Relaxed structures from a DFT study of H on N's site in BN (F-43m)

They can include metastable forms and reference structures, such as a clean host or a free molecule. Learned potentials proposed many of the starting structures, and made any amorphous part.

A periodic cell (B140HN139, charge -1, atomic moments summing to 0.8 μB), relaxed in r2SCAN:
280
Lattice="0 -10.829 -7.2194 10.829 7.2194 0 7.2194 0 10.829" pbc="T T T"
B 0.751 -9.952 -6.315
N 2.696 -8.138 -6.326
N 9.92 -4.527 -6.228
B 3.597 -9.036 -5.423
B 1.786 -7.235 -5.418
B 5.412 -7.224 -5.415
B 7.224 -5.414 -5.408
B 9.041 -3.616 -5.407
B 10.722 -1.769 -5.389
N 2.698 -9.937 -4.526
N 0.882 -8.109 -4.501
N 4.506 -8.129 -4.517
N 2.703 -6.325 -4.519
N 6.313 -6.323 -4.51
N 4.512 -4.517 -4.515
N 8.106 -4.516 -4.493
N 6.316 -2.708 -4.511
N 9.874 -2.696 -4.46
B 1.786 -9.028 -3.625
B 3.603 -7.227 -3.616
B 7.217 -7.222 -3.608
B 1.804 -5.421 -3.615
B 5.413 -5.42 -3.611
B 9.02 -5.417 -3.606
B 3.613 -3.616 -3.615
B 7.215 -3.614 -3.605
B 10.818 -3.603 -3.61
B 5.419 -1.807 -3.614
B 9.002 -1.804 -3.59
B 10.822 0.005 -3.605
N 2.701 -8.126 -2.714
N 6.314 -8.125 -2.708
N 4.508 -6.323 -2.712
N 8.118 -6.321 -2.701
N 2.711 -4.521 -2.715
N 6.31 -4.515 -2.704
N 9.922 -4.514 -2.7
N 4.517 -2.713 -2.713
N 8.104 -2.705 -2.689
N 11.726 -2.706 -2.707
N 6.315 -0.902 -2.705
N 9.917 -0.895 -2.696
N 8.119 0.908 -2.703
N 11.728 0.907 -2.704
B 3.605 -9.024 -1.808
B 5.412 -7.222 -1.808
B 3.61 -5.421 -1.81
B 7.216 -5.416 -1.806
B 10.827 -5.412 -1.802
B 1.812 -3.621 -1.813
B 5.414 -3.615 -1.805
B 9.02 -3.61 -1.802
B 12.632 -3.606 -1.806
B 3.619 -1.814 -1.813
B 7.213 -1.806 -1.798
B 10.825 -1.802 -1.806
B 5.418 -0.001 -1.807
B 9.022 0.004 -1.8
B 12.631 -0.001 -1.809
B 7.223 1.811 -1.801
B 10.829 1.809 -1.802
N 0.985 -0.976 -0.977
N 4.508 -8.121 -0.908
N 8.122 -8.122 -0.903
N 2.706 -6.318 -0.906
N 6.316 -6.315 -0.908
N 9.927 -6.316 -0.9
N 4.514 -4.52 -0.905
N 8.12 -4.512 -0.9
N 11.733 -4.51 -0.898
N 2.725 -2.728 -0.911
N 6.314 -2.71 -0.899
N 9.925 -2.706 -0.899
N 13.535 -2.706 -0.903
N 4.519 -0.909 -0.908
N 8.119 -0.9 -0.896
N 11.729 -0.901 -0.902
N 6.319 0.904 -0.901
N 9.925 0.906 -0.898
N 8.126 2.713 -0.897
N 11.735 2.707 -0.903
N 9.942 4.523 -0.896
B 5.414 -9.019 0.003
B 3.608 -7.219 -0.002
B 7.216 -7.217 -0.003
B 5.415 -5.418 -0.002
B 9.024 -5.413 -0.001
B 12.639 -5.409 0.006
B 3.617 -3.621 -0.004
B 7.219 -3.612 0.001
B 10.83 -3.608 0.001
B 14.446 -3.602 0.007
B 1.828 -1.832 -0.009
B 5.416 -1.81 0
B 9.024 -1.804 0.002
B 12.634 -1.802 -0.001
B 3.614 -0.01 -0.008
B 7.219 0.001 0.002
B 10.828 0.002 0
B 5.415 1.804 0
B 9.027 1.811 0.004
B 12.633 1.805 -0.001
B 7.228 3.619 0.008
B 10.835 3.618 0.004
B 9.069 5.461 0.033
N 6.315 -8.103 0.885
N 4.508 -6.313 0.898
N 8.122 -6.311 0.897
N 11.734 -6.313 0.905
N 2.708 -4.514 0.901
N 6.319 -4.515 0.902
N 9.927 -4.51 0.904
N 13.544 -4.506 0.909
N 4.522 -2.72 0.903
N 8.121 -2.708 0.904
N 11.733 -2.705 0.904
N 15.343 -2.7 0.902
N 2.737 -0.941 0.893
N 6.317 -0.904 0.904
N 9.927 -0.902 0.904
N 13.533 -0.899 0.9
N 4.511 0.896 0.898
N 8.122 0.904 0.905
N 11.73 0.903 0.902
N 6.317 2.706 0.903
N 9.928 2.71 0.906
N 8.126 4.514 0.91
N 11.737 4.511 0.902
B 7.203 -9.021 1.819
B 5.41 -7.217 1.801
B 9.022 -7.213 1.799
B 3.607 -5.413 1.804
B 7.218 -5.416 1.805
B 10.832 -5.412 1.807
B 5.418 -3.615 1.805
B 9.024 -3.611 1.806
B 12.641 -3.606 1.809
B 16.286 -3.576 1.848
B 3.622 -1.822 1.802
B 7.219 -1.806 1.806
B 10.831 -1.804 1.806
B 14.444 -1.798 1.806
B 1.831 -0.081 1.791
B 5.413 -0.003 1.804
B 9.025 0.001 1.806
B 12.634 0.003 1.804
B 7.219 1.806 1.807
B 10.829 1.809 1.805
B 9.025 3.615 1.812
B 12.631 3.612 1.804
B 10.816 5.429 1.812
N 6.305 -9.841 2.687
N 8.12 -8.105 2.69
N 6.312 -6.311 2.704
N 9.927 -6.316 2.705
N 4.511 -4.51 2.707
N 8.122 -4.512 2.707
N 11.734 -4.511 2.709
N 15.362 -4.496 2.723
N 6.318 -2.709 2.708
N 9.927 -2.707 2.708
N 13.54 -2.703 2.709
N 4.514 -0.907 2.707
N 8.122 -0.903 2.707
N 11.732 -0.901 2.707
N 15.325 -0.883 2.703
N 6.316 0.9 2.707
N 9.927 0.902 2.708
N 13.53 0.909 2.706
N 8.12 2.704 2.711
N 11.73 2.708 2.709
N 9.925 4.496 2.728
N 13.539 4.508 2.71
N 11.732 6.296 2.729
B 9.049 -9.028 3.534
B 7.206 -7.221 3.615
B 10.827 -7.222 3.606
B 5.41 -5.412 3.61
B 9.022 -5.419 3.61
B 12.64 -5.412 3.613
B 7.22 -3.611 3.611
B 10.831 -3.611 3.609
B 14.457 -3.602 3.618
B 5.415 -1.805 3.611
B 9.025 -1.806 3.61
B 12.64 -1.804 3.609
B 16.26 -1.8 3.601
B 3.605 -0.004 3.607
B 7.219 -0.001 3.61
B 10.831 0.001 3.61
B 14.435 0.007 3.606
B 5.41 1.802 3.608
B 9.024 1.804 3.612
B 12.632 1.809 3.609
B 10.826 3.608 3.616
B 14.437 3.611 3.611
B 12.631 5.409 3.619
N 8.117 -6.318 4.511
N 11.73 -6.321 4.511
N 6.315 -4.509 4.513
N 9.927 -4.515 4.51
N 13.539 -4.512 4.515
N 4.513 -2.706 4.514
N 8.123 -2.708 4.512
N 11.734 -2.709 4.51
N 15.346 -2.703 4.516
N 6.318 -0.903 4.513
N 9.929 -0.903 4.511
N 13.536 -0.899 4.511
N 17.092 -0.849 4.522
N 4.509 0.901 4.51
N 8.122 0.9 4.512
N 11.732 0.904 4.513
N 15.324 0.923 4.514
N 9.927 2.702 4.518
N 13.532 2.714 4.516
N 11.731 4.509 4.523
N 13.537 6.316 4.516
B 7.215 -5.417 5.414
B 10.828 -5.421 5.412
B 5.415 -3.606 5.418
B 9.026 -3.614 5.411
B 12.639 -3.612 5.413
B 7.221 -1.804 5.416
B 10.835 -1.808 5.41
B 14.447 -1.806 5.412
B 5.415 0.002 5.418
B 9.026 -0.001 5.414
B 12.639 0 5.412
B 16.221 0.021 5.414
B 7.218 1.803 5.417
B 10.829 1.804 5.417
B 14.434 1.815 5.416
B 9.023 3.607 5.417
B 12.634 3.613 5.42
B 14.442 5.419 5.419
N 8.122 -4.517 6.311
N 6.319 -2.704 6.319
N 9.932 -2.713 6.309
N 8.127 -0.905 6.314
N 11.737 -0.904 6.31
N 15.328 -0.893 6.325
N 6.318 0.903 6.317
N 9.93 0.9 6.316
N 13.536 0.909 6.317
N 17.137 0.914 6.324
N 11.733 2.709 6.319
N 15.34 2.717 6.322
N 13.539 4.518 6.323
N 15.345 6.32 6.321
B 7.223 -3.615 7.214
B 9.032 -1.812 7.208
B 7.224 0.002 7.226
B 10.839 -0.003 7.21
B 14.436 0.003 7.221
B 9.022 1.803 7.222
B 12.639 1.808 7.218
B 16.243 1.812 7.225
B 10.83 3.611 7.22
B 14.444 3.619 7.227
B 16.252 5.426 7.231
N 8.131 -2.725 8.103
N 6.333 -0.897 8.13
N 9.946 -0.911 8.101
N 8.128 0.9 8.12
N 11.742 0.903 8.114
N 9.93 2.709 8.119
N 13.54 2.713 8.126
N 17.147 2.713 8.126
N 15.349 4.522 8.131
B 7.237 -1.826 9.003
B 9.047 -0.009 8.996
B 10.842 1.803 9.011
B 12.641 3.617 9.027
B 16.252 3.623 9.036
B 14.458 5.43 9.039
N 9.951 0.893 9.895
N 11.736 2.708 9.924
N 13.544 4.519 9.932
H 7.532 -0.415 10.401

A periodic cell (B140HN139, charge +1, atomic moments summing to 0.7 μB), relaxed in r2SCAN:
280
Lattice="0 -10.829 -7.2194 10.829 7.2194 0 7.2194 0 10.829" pbc="T T T"
N 2.687 -8.137 -6.318
N 9.943 -4.491 -6.319
H 1.189 -10.217 -6.057
B 3.613 -9.041 -5.409
B 1.797 -7.215 -5.421
B 5.414 -7.221 -5.416
B 7.219 -5.411 -5.416
B 9.02 -3.601 -5.422
B 10.714 -1.689 -5.348
N 2.732 -9.942 -4.491
N 0.899 -8.137 -4.534
N 4.509 -8.125 -4.516
N 2.701 -6.323 -4.517
N 6.317 -6.316 -4.516
N 4.509 -4.513 -4.514
N 8.127 -4.506 -4.519
N 6.314 -2.705 -4.513
N 9.943 -2.704 -4.535
B 1.81 -9.041 -3.611
B 3.608 -7.223 -3.613
B 7.221 -7.218 -3.612
B 1.803 -5.414 -3.611
B 5.414 -5.414 -3.612
B 9.029 -5.412 -3.613
B 3.607 -3.609 -3.609
B 7.218 -3.607 -3.613
B 10.847 -3.614 -3.611
B 9.013 -1.794 -3.6
B 10.818 0.01 -3.6
N 2.703 -8.126 -2.714
N 6.319 -8.122 -2.71
N 4.511 -6.319 -2.712
N 8.124 -6.314 -2.712
N 2.705 -4.513 -2.708
N 6.317 -4.51 -2.711
N 9.931 -4.507 -2.715
N 4.509 -2.706 -2.706
N 8.124 -2.705 -2.712
N 11.735 -2.709 -2.711
N 6.313 -0.901 -2.705
N 9.926 -0.901 -2.708
N 8.118 0.904 -2.704
N 11.73 0.9 -2.711
B 3.611 -9.027 -1.807
B 5.415 -7.22 -1.808
B 3.609 -5.417 -1.807
B 7.222 -5.412 -1.81
B 10.832 -5.415 -1.807
B 1.804 -3.611 -1.802
B 5.414 -3.609 -1.806
B 9.028 -3.608 -1.808
B 12.639 -3.614 -1.804
B 3.607 -1.804 -1.801
B 7.218 -1.802 -1.804
B 10.831 -1.806 -1.804
B 5.412 0 -1.8
B 9.02 0.003 -1.801
B 12.634 -0.003 -1.807
B 7.215 1.805 -1.802
B 10.826 1.805 -1.804
N 4.512 -8.123 -0.905
N 8.123 -8.119 -0.905
N 2.707 -6.319 -0.905
N 6.319 -6.316 -0.907
N 9.928 -6.315 -0.906
N 4.513 -4.514 -0.905
N 8.125 -4.51 -0.907
N 11.733 -4.512 -0.905
N 2.704 -2.705 -0.899
N 6.318 -2.707 -0.905
N 9.929 -2.707 -0.905
N 13.538 -2.709 -0.904
N 0.9 -0.881 -0.883
N 4.508 -0.9 -0.898
N 8.121 -0.901 -0.902
N 11.732 -0.904 -0.905
N 6.314 0.902 -0.9
N 9.925 0.903 -0.903
N 8.12 2.708 -0.902
N 11.731 2.706 -0.902
N 9.926 4.512 -0.902
B 5.415 -9.023 -0.005
B 3.61 -7.221 -0.002
B 7.22 -7.217 -0.007
B 5.417 -5.416 -0.002
B 9.028 -5.409 -0.007
B 12.635 -5.414 -0.004
B 3.613 -3.614 0.001
B 7.223 -3.608 -0.003
B 10.832 -3.608 -0.003
B 14.436 -3.613 -0.005
B 1.813 -1.81 0.017
B 5.417 -1.808 0.002
B 9.025 -1.804 -0.001
B 12.634 -1.807 -0.002
B 3.613 -0.008 0.018
B 7.219 0 0.003
B 10.828 -0.001 -0.001
B 5.417 1.803 0.003
B 9.023 1.805 0.001
B 12.634 1.802 0
B 7.217 3.609 -0.002
B 10.831 3.606 0.002
B 9.012 5.403 -0.01
N 6.317 -8.12 0.901
N 4.512 -6.318 0.9
N 8.123 -6.312 0.896
N 11.732 -6.315 0.899
N 2.709 -4.515 0.902
N 6.321 -4.514 0.9
N 9.928 -4.51 0.899
N 13.536 -4.513 0.901
N 4.523 -2.719 0.904
N 8.124 -2.707 0.901
N 11.732 -2.707 0.901
N 15.337 -2.707 0.897
N 2.736 -0.932 0.917
N 6.318 -0.905 0.903
N 9.927 -0.903 0.901
N 13.536 -0.903 0.9
N 4.512 0.899 0.905
N 8.123 0.903 0.902
N 11.732 0.9 0.901
N 6.317 2.708 0.902
N 9.928 2.708 0.902
N 8.124 4.515 0.901
N 11.735 4.512 0.905
B 7.217 -9.021 1.789
B 5.413 -7.217 1.801
B 9.033 -7.197 1.782
B 3.611 -5.417 1.805
B 7.221 -5.41 1.801
B 10.833 -5.409 1.799
B 5.422 -3.616 1.806
B 9.026 -3.608 1.803
B 12.633 -3.609 1.802
B 16.222 -3.617 1.783
B 3.632 -1.828 1.813
B 7.223 -1.807 1.805
B 10.829 -1.804 1.804
B 14.433 -1.804 1.802
B 5.42 -0.006 1.809
B 9.025 -0.001 1.804
B 12.633 -0.001 1.804
B 7.221 1.803 1.805
B 10.831 1.803 1.805
B 9.027 3.609 1.805
B 12.64 3.603 1.809
B 10.847 5.411 1.811
B 1.889 -0.085 1.88
N 6.31 -9.92 2.701
N 8.116 -8.113 2.7
N 6.318 -6.317 2.705
N 9.927 -6.313 2.704
N 4.515 -4.516 2.709
N 8.124 -4.512 2.706
N 11.732 -4.511 2.705
N 15.338 -4.512 2.705
N 6.322 -2.711 2.709
N 9.927 -2.707 2.707
N 13.535 -2.707 2.706
N 4.523 -0.911 2.714
N 8.124 -0.903 2.707
N 11.731 -0.903 2.707
N 15.339 -0.902 2.705
N 6.319 0.901 2.708
N 9.927 0.902 2.706
N 13.536 0.901 2.708
N 8.123 2.708 2.705
N 11.733 2.706 2.708
N 9.931 4.516 2.703
N 13.544 4.501 2.713
N 11.747 6.293 2.728
B 9.099 -8.905 3.497
B 7.215 -7.202 3.607
B 10.839 -7.207 3.599
B 5.414 -5.412 3.609
B 9.024 -5.408 3.608
B 12.633 -5.413 3.606
B 7.222 -3.61 3.61
B 10.828 -3.608 3.608
B 14.431 -3.608 3.608
B 5.422 -1.811 3.613
B 9.025 -1.805 3.61
B 12.63 -1.804 3.61
B 16.226 -1.8 3.607
B 3.63 -0.01 3.627
B 7.222 -0.002 3.61
B 10.828 0 3.61
B 14.433 0.002 3.609
B 5.418 1.802 3.61
B 9.025 1.805 3.608
B 12.633 1.803 3.611
B 10.832 3.607 3.611
B 14.442 3.603 3.614
B 12.643 5.395 3.627
N 8.119 -6.315 4.51
N 11.728 -6.318 4.51
N 6.317 -4.513 4.513
N 9.925 -4.512 4.512
N 13.534 -4.511 4.51
N 4.517 -2.713 4.516
N 8.122 -2.707 4.513
N 11.728 -2.707 4.512
N 15.339 -2.704 4.509
N 6.321 -0.906 4.514
N 9.925 -0.902 4.513
N 13.533 -0.901 4.513
N 17.134 -0.89 4.505
N 4.521 0.899 4.519
N 8.122 0.903 4.511
N 11.73 0.902 4.513
N 15.335 0.906 4.512
N 9.927 2.707 4.51
N 13.537 2.704 4.516
N 11.734 4.504 4.518
N 13.544 6.309 4.52
B 7.217 -5.409 5.414
B 10.825 -5.414 5.414
B 5.415 -3.612 5.416
B 9.022 -3.608 5.415
B 12.63 -3.608 5.414
B 7.221 -1.806 5.415
B 10.826 -1.803 5.415
B 14.431 -1.802 5.414
B 5.42 -0.004 5.417
B 9.024 0.001 5.413
B 12.63 0.001 5.416
B 16.22 0.022 5.422
B 7.221 1.805 5.412
B 10.829 1.805 5.414
B 14.433 1.807 5.418
B 9.026 3.612 5.41
B 12.635 3.605 5.417
B 14.443 5.408 5.417
N 8.12 -4.512 6.318
N 6.317 -2.709 6.319
N 9.923 -2.706 6.319
N 8.121 -0.902 6.319
N 11.727 -0.901 6.32
N 15.336 -0.899 6.318
N 6.319 0.902 6.317
N 9.925 0.903 6.318
N 13.532 0.903 6.32
N 17.142 0.906 6.318
N 11.732 2.706 6.319
N 15.339 2.706 6.319
N 13.537 4.509 6.319
N 15.343 6.314 6.318
B 7.216 -3.611 7.22
B 9.023 -1.802 7.221
B 12.629 -1.803 7.221
B 7.219 0.001 7.214
B 10.824 0.001 7.221
B 14.431 0.004 7.225
B 9.024 1.807 7.213
B 12.632 1.806 7.221
B 16.237 1.808 7.224
B 10.833 3.614 7.213
B 14.436 3.608 7.219
B 16.24 5.409 7.215
N 8.12 -2.705 8.125
N 6.314 -0.903 8.12
N 9.92 -0.897 8.131
N 8.119 0.905 8.121
N 11.726 0.903 8.127
N 9.927 2.71 8.119
N 13.534 2.708 8.123
N 17.143 2.707 8.123
N 15.339 4.51 8.121
B 7.209 -1.817 9.014
B 9.016 0.008 9.023
B 10.839 1.815 9.015
B 12.635 3.613 9.021
B 16.238 3.606 9.022
B 14.434 5.412 9.019
N 9.904 0.905 9.947
N 11.73 2.707 9.927
N 13.535 4.512 9.925
B 17.93 7.142 10.714

A periodic cell (B140HN139, charge +2), relaxed in r2SCAN:
280
Lattice="0 -10.829 -7.2194 10.829 7.2194 0 7.2194 0 10.829" pbc="T T T"
H 1.024 -9.824 -6.434
N 2.697 -8.132 -6.317
N 9.944 -4.494 -6.323
B 3.624 -9.025 -5.421
B 1.803 -7.206 -5.421
B 5.418 -7.218 -5.417
B 7.217 -5.413 -5.416
B 9.012 -3.6 -5.423
B 10.682 -1.648 -5.267
N 2.699 -9.93 -4.522
N 0.898 -8.131 -4.521
N 4.509 -8.125 -4.516
N 2.703 -6.321 -4.515
N 6.319 -6.315 -4.514
N 4.51 -4.513 -4.512
N 8.13 -4.505 -4.52
N 6.316 -2.706 -4.511
N 9.944 -2.701 -4.528
B 1.799 -9.03 -3.594
B 3.609 -7.221 -3.612
B 7.223 -7.217 -3.611
B 1.804 -5.411 -3.61
B 5.414 -5.414 -3.611
B 9.028 -5.411 -3.613
B 3.609 -3.607 -3.609
B 7.216 -3.608 -3.611
B 10.838 -3.6 -3.596
B 5.411 -1.803 -3.607
B 8.997 -1.783 -3.582
B 10.811 0.028 -3.582
N 2.703 -8.127 -2.712
N 6.318 -8.121 -2.71
N 4.51 -6.319 -2.71
N 8.126 -6.311 -2.711
N 2.706 -4.512 -2.706
N 6.319 -4.511 -2.709
N 9.934 -4.505 -2.715
N 4.51 -2.705 -2.704
N 8.123 -2.706 -2.708
N 11.733 -2.706 -2.705
N 6.314 -0.901 -2.703
N 9.923 -0.898 -2.701
N 8.119 0.905 -2.704
N 11.731 0.904 -2.705
B 3.611 -9.026 -1.801
B 5.416 -7.219 -1.807
B 3.61 -5.416 -1.805
B 7.221 -5.413 -1.806
B 10.831 -5.412 -1.803
B 1.804 -3.613 -1.804
B 5.415 -3.609 -1.804
B 9.026 -3.607 -1.801
B 12.636 -3.612 -1.794
B 3.609 -1.803 -1.804
B 7.215 -1.801 -1.798
B 10.827 -1.802 -1.793
B 5.415 0.003 -1.802
B 9.017 0.007 -1.793
B 12.633 -0.002 -1.8
B 7.217 1.806 -1.803
B 10.825 1.808 -1.799
N 4.513 -8.123 -0.903
N 8.123 -8.12 -0.904
N 2.708 -6.319 -0.903
N 6.318 -6.318 -0.902
N 9.928 -6.313 -0.905
N 4.512 -4.511 -0.902
N 8.125 -4.511 -0.904
N 11.732 -4.511 -0.903
N 2.702 -2.701 -0.898
N 6.316 -2.706 -0.901
N 9.928 -2.706 -0.902
N 13.537 -2.708 -0.902
N 0.898 -0.893 -0.895
N 4.508 -0.899 -0.897
N 8.12 -0.901 -0.9
N 11.732 -0.903 -0.901
N 6.316 0.904 -0.901
N 9.926 0.905 -0.9
N 8.119 2.707 -0.902
N 11.731 2.708 -0.902
N 9.923 4.509 -0.907
B 5.416 -9.025 -0.004
B 3.611 -7.221 0.002
B 7.222 -7.219 -0.003
B 5.417 -5.415 0
B 9.027 -5.411 -0.002
B 12.633 -5.415 0
B 3.61 -3.614 0.001
B 7.221 -3.609 0.001
B 10.829 -3.608 0.004
B 14.436 -3.613 -0.002
B 1.8 -1.82 0.006
B 5.419 -1.804 0.002
B 9.024 -1.804 0.004
B 12.634 -1.805 0.005
B 3.624 0.007 0.002
B 7.221 0.001 0.003
B 10.828 0 0.004
B 5.422 1.807 -0.002
B 9.023 1.804 0.002
B 12.635 1.8 0.001
B 7.216 3.607 -0.003
B 10.827 3.6 -0.001
B 8.999 5.39 -0.021
N 6.321 -8.127 0.907
N 4.516 -6.32 0.905
N 8.123 -6.318 0.904
N 11.732 -6.316 0.902
N 2.709 -4.514 0.903
N 6.319 -4.514 0.904
N 9.927 -4.512 0.902
N 13.535 -4.513 0.901
N 4.514 -2.709 0.903
N 8.122 -2.708 0.903
N 11.732 -2.707 0.903
N 15.341 -2.709 0.903
N 2.7 -0.893 0.906
N 6.317 -0.902 0.904
N 9.927 -0.902 0.903
N 13.539 -0.904 0.905
N 4.514 0.903 0.903
N 8.122 0.903 0.903
N 11.733 0.902 0.903
N 6.318 2.708 0.902
N 9.928 2.708 0.902
N 8.124 4.515 0.9
N 11.733 4.511 0.902
B 7.227 -9.026 1.791
B 5.417 -7.221 1.806
B 9.036 -7.205 1.791
B 3.613 -5.419 1.806
B 7.223 -5.413 1.805
B 10.832 -5.409 1.801
B 5.422 -3.615 1.808
B 9.025 -3.608 1.805
B 12.632 -3.609 1.804
B 16.218 -3.628 1.778
B 3.638 -1.832 1.823
B 7.223 -1.805 1.806
B 10.828 -1.804 1.807
B 14.436 -1.806 1.806
B 5.426 -0.001 1.806
B 9.025 -0.001 1.806
B 12.633 -0.001 1.807
B 7.224 1.805 1.804
B 10.83 1.801 1.806
B 9.027 3.608 1.804
B 12.638 3.598 1.807
B 10.839 5.403 1.796
B 1.958 -0.141 1.945
N 6.327 -9.931 2.716
N 8.122 -8.133 2.718
N 6.321 -6.323 2.713
N 9.928 -6.316 2.707
N 4.516 -4.516 2.709
N 8.123 -4.513 2.708
N 11.732 -4.512 2.707
N 15.337 -4.515 2.703
N 6.319 -2.71 2.709
N 9.927 -2.708 2.708
N 13.536 -2.708 2.708
N 4.518 -0.906 2.712
N 8.122 -0.902 2.708
N 11.732 -0.903 2.708
N 15.348 -0.908 2.713
N 6.319 0.903 2.707
N 9.927 0.903 2.707
N 13.539 0.901 2.709
N 8.125 2.711 2.705
N 11.734 2.708 2.707
N 9.934 4.521 2.699
N 13.542 4.507 2.711
N 11.738 6.335 2.69
B 9.096 -8.955 3.538
B 7.228 -7.206 3.612
B 10.843 -7.205 3.598
B 5.418 -5.414 3.612
B 9.027 -5.406 3.608
B 12.633 -5.412 3.607
B 7.223 -3.608 3.611
B 10.829 -3.607 3.609
B 14.428 -3.611 3.607
B 5.426 -1.812 3.616
B 9.025 -1.804 3.609
B 12.63 -1.804 3.61
B 16.229 -1.811 3.616
B 3.638 -0.018 3.636
B 7.224 -0.001 3.61
B 10.829 0 3.61
B 14.435 -0.002 3.611
B 5.42 1.805 3.608
B 9.027 1.805 3.608
B 12.635 1.802 3.611
B 10.831 3.608 3.608
B 14.447 3.599 3.617
B 12.655 5.389 3.635
N 8.122 -6.316 4.514
N 11.73 -6.318 4.512
N 6.318 -4.513 4.514
N 9.926 -4.512 4.513
N 13.536 -4.512 4.511
N 4.515 -2.71 4.515
N 8.122 -2.707 4.513
N 11.731 -2.707 4.513
N 15.34 -2.707 4.512
N 6.319 -0.904 4.514
N 9.926 -0.902 4.513
N 13.536 -0.902 4.514
N 17.156 -0.912 4.517
N 4.514 0.902 4.513
N 8.122 0.904 4.511
N 11.732 0.903 4.513
N 15.34 0.903 4.514
N 9.929 2.711 4.51
N 13.537 2.707 4.514
N 11.733 4.514 4.511
N 13.541 6.313 4.516
B 7.218 -5.406 5.416
B 10.828 -5.411 5.413
B 5.415 -3.612 5.416
B 9.025 -3.606 5.414
B 12.629 -3.609 5.415
B 7.222 -1.806 5.414
B 10.828 -1.803 5.414
B 14.427 -1.802 5.417
B 5.42 -0.004 5.417
B 9.026 0.001 5.411
B 12.63 0.002 5.416
B 16.216 0.028 5.434
B 7.222 1.806 5.41
B 10.83 1.806 5.412
B 14.434 1.809 5.419
B 9.026 3.613 5.411
B 12.636 3.606 5.419
B 14.445 5.407 5.423
N 8.121 -4.512 6.317
N 6.316 -2.71 6.317
N 9.926 -2.706 6.319
N 8.122 -0.902 6.317
N 11.73 -0.901 6.319
N 15.335 -0.897 6.322
N 6.318 0.902 6.317
N 9.927 0.904 6.317
N 13.534 0.904 6.319
N 17.141 0.907 6.322
N 11.732 2.709 6.317
N 15.339 2.708 6.319
N 13.536 4.511 6.318
N 15.342 6.315 6.317
B 7.216 -3.613 7.216
B 9.024 -1.803 7.216
B 7.22 -0.002 7.21
B 10.828 0.002 7.217
B 14.427 0.008 7.229
B 9.027 1.808 7.21
B 12.634 1.807 7.219
B 16.235 1.813 7.226
B 10.833 3.615 7.214
B 14.436 3.608 7.22
B 16.239 5.407 7.212
N 8.12 -2.708 8.122
N 6.313 -0.907 8.118
N 9.922 -0.899 8.127
N 8.122 0.903 8.121
N 11.729 0.904 8.124
N 9.928 2.71 8.12
N 13.535 2.707 8.123
N 17.144 2.707 8.123
N 15.338 4.51 8.12
B 7.202 -1.831 8.997
B 9.023 0.007 9.01
B 10.842 1.816 9.01
B 12.636 3.612 9.02
B 16.235 3.602 9.02
B 14.43 5.408 9.017
N 9.917 0.902 9.936
N 11.731 2.708 9.925
N 13.535 4.512 9.926
B 17.907 7.077 10.675

A periodic cell (B64HN63), relaxed in r2SCAN:
128
Lattice="-7.2194 0 7.2194 0 7.2194 7.2194 -7.2194 7.2194 0" pbc="T T T"
B -3.599 1.8 1.803
B -5.412 3.612 1.803
B -1.786 3.587 1.806
B -7.209 5.435 1.791
B -3.625 5.426 1.806
B -8.995 7.222 1.79
N -2.697 2.698 2.705
N -4.514 4.515 2.705
N -6.317 6.344 2.711
N -8.088 8.114 2.712
B -7.212 3.612 3.607
B -3.605 3.607 3.605
B -9.011 5.421 3.613
B -5.412 5.419 3.611
B -1.808 5.404 3.595
B -10.819 7.219 3.607
B -7.214 7.217 3.626
B -3.602 7.222 3.619
B -9.012 9.02 3.611
B -7.209 10.829 3.618
N -4.51 2.701 4.512
N -6.314 4.508 4.518
N -2.708 4.503 4.505
N -8.116 6.315 4.527
N -4.511 6.313 4.514
N -9.923 8.117 4.518
N -6.307 8.124 4.526
N -8.117 9.92 4.514
B -9.015 3.608 5.424
B -5.408 3.603 5.415
B -10.822 5.416 5.424
B -7.214 5.41 5.428
B -3.611 5.406 5.412
B -0.001 5.378 5.377
B -9.021 7.218 5.428
B -5.407 7.219 5.423
B -1.833 7.21 5.378
B -10.828 9.023 5.415
B -7.212 9.024 5.423
B -9.025 10.819 5.412
N -6.315 2.677 6.343
N -8.111 4.502 6.329
N -4.513 4.503 6.319
N -9.929 6.32 6.329
N -6.31 6.315 6.323
N -2.714 6.306 6.305
N -11.754 8.115 6.343
N -8.116 8.12 6.324
N -4.503 8.121 6.322
N -9.928 9.918 6.319
N -6.311 9.928 6.321
N -8.124 11.717 6.304
B -10.821 3.61 7.224
B -7.208 3.59 7.238
B -9.022 5.409 7.227
B -5.411 5.411 7.226
B -1.804 5.407 7.207
B -10.841 7.223 7.238
B -7.215 7.216 7.228
B -3.602 7.213 7.219
B -9.02 9.02 7.226
B -5.407 9.025 7.224
B -1.782 8.998 7.216
B -12.573 9.077 7.216
B -10.815 10.836 7.218
B -7.218 10.829 7.219
H -13.778 7.867 7.491
N -8.063 2.655 8.128
N -9.922 4.508 8.125
N -6.307 4.506 8.129
N -8.119 6.312 8.124
N -4.505 6.314 8.123
N -11.776 6.368 8.128
N -9.925 8.124 8.129
N -6.31 8.121 8.122
N -2.695 8.115 8.119
N -11.72 9.931 8.136
N -8.117 9.926 8.123
N -4.505 9.926 8.123
N -9.919 11.732 8.121
N -6.315 11.736 8.118
N -8.116 13.533 8.094
B -7.215 5.408 9.026
B -9.023 7.217 9.027
B -5.409 7.216 9.025
B -10.816 9.028 9.044
B -7.215 9.022 9.025
B -12.622 10.835 9.044
B -9.013 10.834 9.027
B -10.817 12.637 9.027
B -12.636 7.319 9.117
B -14.332 9.014 9.117
N -8.116 4.498 9.92
N -9.933 6.315 9.92
N -6.311 6.311 9.924
N -8.119 8.12 9.924
N -4.506 8.12 9.923
N -9.915 9.934 9.931
N -6.311 9.924 9.924
N -11.717 11.736 9.931
N -8.11 11.742 9.923
N -9.909 13.541 9.922
N -11.703 8.141 9.969
N -13.509 9.947 9.968
B -7.222 7.209 10.823
B -9.018 9.025 10.831
B -5.413 9.018 10.829
B -10.814 10.837 10.84
B -12.626 12.632 10.831
B -12.61 9.04 10.863
N -8.132 6.299 11.706
N -9.933 8.121 11.72
N -6.318 8.113 11.725
N -8.113 9.93 11.729
N -13.53 11.716 11.72
N -9.913 11.737 11.737
N -11.72 13.537 11.729
N -11.713 9.938 11.75
B -5.426 7.201 12.625
B -10.818 9.026 12.644
B -7.229 9.004 12.626
B -12.624 10.832 12.644
N -8.176 8.098 13.458
N -9.911 9.924 13.546
N -11.726 11.739 13.546
N -13.552 13.473 13.457
B -7.29 7.139 14.255
B -12.652 12.649 14.434
